Relaxed structures: La2NiZnO6

One point defect at a time was put into La2NiZnO6: Zn vacancy; H interstitial. The perfect cell has 40 atoms. Its lattice was held, and the atoms relaxed.

La2NiZnO6 (C2/m), relaxed in r2SCAN+rVV10:
{"group": "C2/m", "cell": {"a": 9.39, "b": 5.408, "c": 5.506, "beta": 125.48}, "sites": [["La", "4i", 0.2491, 0, 0.746], ["Ni", "2d", 0, 0.5, 0.5], ["O", "4i", 0.2402, 0.5, 0.8037], ["O", "8j", 0.0343, 0.258, 0.2958], ["Zn", "2a", 0, 0, 0]]}

A neutral Zn vacancy in La2NiZnO6 (C2/m), 40-atom cell, spin-polarized, relaxed in r2SCAN:
{"group": "C2/m", "cell": {"a": 11.044, "b": 10.85, "c": 9.419, "beta": 125.42}, "sites": [["La", "4i", 0.1215, 0, 0.7567], ["La", "4i", 0.1404, 0.5, 0.7588], ["La", "8j", 0.1231, 0.2418, 0.243], ["Ni", "4e", 0.25, 0.25, 0], ["Ni", "4i", 0.2466, 0.5, 0.4911], ["O", "4i", 0.0865, 0.5, 0.252], ["O", "4i", 0.1116, 0, 0.274], ["O", "8j", 0.099, 0.253, 0.7596], ["O", "8j", 0.1442, 0.1305, 0.0231], ["O", "8j", 0.1483, 0.3784, 0.5333], ["O", "8j", 0.1497, 0.3699, 0.0392], ["O", "8j", 0.1508, 0.1203, 0.5422], ["Zn", "2b", 0, 0.5, 0], ["Zn", "4h", 0, 0.2507, 0.5]]}

A neutral Zn vacancy in La2NiZnO6 (C2/m), 40-atom cell, spin-polarized, relaxed in PBEsol:
{"group": "C2/m", "cell": {"a": 11.022, "b": 10.777, "c": 9.362, "beta": 125.44}, "sites": [["La", "4i", 0.1221, 0, 0.7565], ["La", "4i", 0.1405, 0.5, 0.7595], ["La", "8j", 0.1235, 0.2417, 0.2429], ["Ni", "4e", 0.25, 0.25, 0], ["Ni", "4i", 0.247, 0.5, 0.4919], ["O", "4i", 0.0856, 0.5, 0.2543], ["O", "4i", 0.1086, 0, 0.2725], ["O", "8j", 0.0962, 0.2533, 0.759], ["O", "8j", 0.1451, 0.1301, 0.0248], ["O", "8j", 0.1508, 0.3781, 0.5381], ["O", "8j", 0.1513, 0.3705, 0.0419], ["O", "8j", 0.1527, 0.1209, 0.5456], ["Zn", "2b", 0, 0.5, 0], ["Zn", "4h", 0, 0.2509, 0.5]]}

A neutral Zn vacancy in La2NiZnO6 (C2/m), 40-atom cell, spin-polarized, relaxed in r2SCAN+rVV10:
{"group": "C2/m", "cell": {"a": 11.013, "b": 10.815, "c": 9.39, "beta": 125.48}, "sites": [["La", "4i", 0.1203, 0, 0.7561], ["La", "4i", 0.1408, 0.5, 0.7591], ["La", "8j", 0.1229, 0.2421, 0.2432], ["Ni", "4e", 0.25, 0.25, 0], ["Ni", "4i", 0.2467, 0.5, 0.4915], ["O", "4i", 0.0872, 0.5, 0.2518], ["O", "4i", 0.1128, 0, 0.2725], ["O", "8j", 0.1, 0.2537, 0.7592], ["O", "8j", 0.1423, 0.1302, 0.0207], ["O", "8j", 0.1475, 0.3783, 0.5317], ["O", "8j", 0.1494, 0.1204, 0.5398], ["O", "8j", 0.1494, 0.3701, 0.0385], ["Zn", "2b", 0, 0.5, 0], ["Zn", "4h", 0, 0.2509, 0.5]]}

A neutral H interstitial in La2NiZnO6 (C2/m), 40-atom cell, spin-polarized, relaxed in r2SCAN:
41
Lattice="-3.1966 5.4251 4.5027 3.1966 5.4251 -4.5027 -6.2226 5.4251 -4.4953" pbc="T T T"
O -3.683 9.489 -7.621
Ni -4.611 8.157 -6.676
La -3.103 10.97 -5.574
O -3.323 8.157 -5.335
Zn -1.402 8.259 -4.595
Zn -6.227 10.872 -4.458
Zn -6.168 5.457 -4.435
O -4.38 5.416 -3.561
O 0.36 8.142 -3.592
O -4.429 10.818 -3.556
La 0.149 5.374 -3.327
O -2.055 6.532 -3.267
La -4.728 8.283 -3.321
La -4.636 13.657 -3.32
O -6.837 6.858 -3.14
H -2.322 7.464 -3.065
O -6.866 9.51 -3.084
O -6.825 12.308 -3.145
O -2.251 3.966 -2.98
O -2.227 9.109 -3.018
Ni -3.114 5.444 -2.175
Ni -7.805 8.155 -2.201
Ni -3.089 10.822 -2.207
O -3.917 6.962 -1.441
O -3.972 12.422 -1.389
O 0.63 4.024 -1.252
O 0.654 6.821 -1.305
O 0.648 9.441 -1.251
La -1.511 2.62 -1.128
O -4.177 4.402 -1.142
O -4.155 9.735 -1.096
La -6.238 10.958 -1.117
La -1.48 8.149 -0.913
O -1.742 10.844 -0.858
O -1.818 5.483 -0.818
O -6.505 8.128 -0.836
Zn -4.693 8.148 0.045
O -2.915 8.175 0.99
La -3.128 5.348 1.215
O -5.229 6.523 1.194
O -2.522 6.817 3.213

A neutral H interstitial in La2NiZnO6 (C2/m), 40-atom cell, spin-polarized, relaxed in PBEsol:
41
Lattice="-3.1849 5.3885 4.4978 3.1849 5.3885 -4.4978 -6.1775 5.3885 -4.4745" pbc="T T T"
O -3.659 9.474 -7.555
Ni -4.56 8.097 -6.646
O -0.972 9.674 -5.706
La -3.052 10.908 -5.581
O -3.275 8.078 -5.271
Zn -1.382 8.162 -4.595
Zn -6.13 5.42 -4.418
Zn -6.179 10.795 -4.432
O -4.33 5.376 -3.581
O 0.355 8.101 -3.632
O -4.361 10.737 -3.57
La 0.125 5.316 -3.292
La -4.719 8.241 -3.297
La -4.593 13.595 -3.322
O -2.027 6.598 -3.208
O -6.757 6.85 -3.162
O -6.71 12.277 -3.157
O -2.147 3.99 -2.996
H -2.34 7.537 -3.001
O -2.193 9.164 -2.963
O -6.839 9.501 -3.019
Ni -3.084 5.416 -2.173
Ni -7.763 8.096 -2.187
Ni -3.068 10.735 -2.199
O -3.964 6.884 -1.422
O -3.938 12.232 -1.422
O 0.664 6.718 -1.347
O 0.59 3.945 -1.204
O 0.6 9.326 -1.208
La -1.487 2.576 -1.148
O -4.147 9.635 -1.144
La -6.209 10.903 -1.104
La -1.466 8.061 -0.87
O -1.82 5.467 -0.78
O -6.47 8.067 -0.811
O -1.768 10.762 -0.825
Zn -4.663 8.089 0.052
O -2.897 8.127 0.993
La -3.118 5.26 1.223
O -5.19 6.5 1.242
O -2.498 6.702 3.154

A neutral H interstitial in La2NiZnO6 (C2/m), 40-atom cell, spin-polarized, relaxed in r2SCAN+rVV10:
41
Lattice="-3.1895 5.4076 4.4886 3.1895 5.4076 -4.4886 -6.2009 5.4076 -4.4756" pbc="T T T"
O -3.661 9.442 -7.61
Ni -4.591 8.131 -6.649
La -3.093 10.919 -5.549
O -3.302 8.136 -5.316
Zn -1.396 8.227 -4.578
Zn -6.148 5.439 -4.416
Zn -6.205 10.836 -4.438
O 0.349 8.107 -3.572
O -4.37 5.409 -3.54
O -4.421 10.782 -3.532
La 0.149 5.369 -3.32
O -2.05 6.522 -3.256
La -4.715 8.241 -3.309
La -4.619 13.6 -3.31
O -6.832 6.818 -3.117
O -6.845 9.463 -3.092
O -6.817 12.25 -3.12
O -2.244 3.959 -2.984
H -2.319 7.456 -3.05
O -2.223 9.089 -3.009
Ni -3.101 5.428 -2.168
Ni -7.782 8.128 -2.189
Ni -3.077 10.785 -2.198
O -3.897 6.938 -1.423
O -3.954 12.372 -1.376
O 0.646 4.03 -1.257
O 0.652 6.815 -1.277
O 0.662 9.427 -1.253
La -1.507 2.628 -1.119
O -4.155 4.379 -1.137
O -4.13 9.699 -1.083
La -6.219 10.908 -1.106
La -1.474 8.13 -0.907
O -1.728 10.811 -0.862
O -1.804 5.456 -0.822
O -6.477 8.111 -0.839
Zn -4.677 8.12 0.048
O -2.912 8.139 0.997
La -3.118 5.344 1.211
O -5.224 6.507 1.186
O -2.519 6.813 3.226
